Sc3InAlN5 (C2/m)

Sc3InAlN5 was modelled from Sc3InAlN5 (Imm2; itself made from ScN by substitution) by rearranging the Al and In atoms into a pattern of space group C2/m.

The geometry is from PBE (VASP, 520 eV cutoff) under symmetry constraints. Values from the machine-learned potential PET-OMat-S follow a separate relaxation.

Computing times, on virtual CPUs of a shared server
Method | k-points | One run
PBE (VASP) | 4×4×4 | 5.4 min on 2 CPUs
PET-OMat-S | n/a | under 1 s on 1 CPU
One run is the wall time to compute the 20-atom cell from scratch, at fixed geometry with those k-points, plus any analysis of its bands, orbitals and charges, which differs between methods.

The crystal is monoclinic (C2/m). Its primitive cell in extended XYZ format, in Å:
20
Lattice="3.169 -4.4905 0 3.1905 4.5055 0 -1.5845 2.2453 7.8622" pbc="T T T"
N 3.253 2.243 3.179
N 3.107 -2.228 3.179
N 1.668 4.662 4.789
N 1.523 -0.157 4.789
N 3.252 2.417 6.265
N -0.062 2.089 6.265
N 3.253 2.243 0.012
N 3.107 -2.228 0.012
N 4.761 -0.023 1.596
N 1.599 0.038 1.596
Al 0 0 6.301
Al 1.585 -2.245 4.752
In 3.18 0.008 6.321
In 1.595 2.253 4.733
Sc 1.585 -2.245 7.842
Sc 1.595 2.253 7.853
Sc 1.595 2.253 1.596
Sc 1.585 -2.245 1.596
Sc 0 0 3.212
Sc 3.18 0.008 3.201

Sc has 6 N at 2.20 to 2.30 Å; Al has 6 N at 2.09 to 2.19 Å; In has 6 N at 2.26 to 2.41 Å.

Property | Method and value
Band gap (eV) | PBE gives 1.11
Formation energy (eV/atom) | PBE gives −1.251, PET-OMat-S gives −1.309
Volume per atom (Å³) | PBE gives 11.24, PET-OMat-S gives 11.23
Bulk modulus (GPa) | PET-OMat-S gives 198

In PBE the gap is nearly direct in this ordered cell; the valence edge is mainly N p; the conduction edge is mainly Sc d.

At 0 K, PET-OMat-S finds no imaginary vibration in a supercell of 80 atoms.